Relaxed structures: Ba2LaSbO6

Hydrostatic pressure was applied to Ba2LaSbO6. The atoms and the lattice relaxed at each pressure.

Ba2LaSbO6 (C2/m), at 3 GPa, relaxed in PBEsol (VASP):
{"group": "C2/m", "cell": {"a": 10.44, "b": 6.021, "c": 6.101, "beta": 125.26}, "sites": [["Ba", "4i", 0.248, 0, 0.2439], ["La", "2c", 0, 0, 0.5], ["O", "4i", 0.2299, 0.5, 0.2907], ["O", "8j", 0.0328, 0.2665, 0.8043], ["Sb", "2b", 0, 0.5, 0]]}

Ba2LaSbO6 (C2/m), at 6 GPa, relaxed in PBEsol (VASP):
{"group": "C2/m", "cell": {"a": 10.368, "b": 5.974, "c": 6.07, "beta": 125.31}, "sites": [["Ba", "4i", 0.2481, 0, 0.2442], ["La", "2c", 0, 0, 0.5], ["O", "4i", 0.2301, 0.5, 0.2931], ["O", "8j", 0.034, 0.266, 0.8055], ["Sb", "2b", 0, 0.5, 0]]}

Ba2LaSbO6 (C2/m), at 12 GPa, relaxed in PBEsol (VASP):
{"group": "C2/m", "cell": {"a": 10.241, "b": 5.887, "c": 6.019, "beta": 125.39}, "sites": [["Ba", "4i", 0.2483, 0, 0.2448], ["La", "2c", 0, 0, 0.5], ["O", "4i", 0.2304, 0.5, 0.2974], ["O", "8j", 0.0361, 0.265, 0.8078], ["Sb", "2b", 0, 0.5, 0]]}
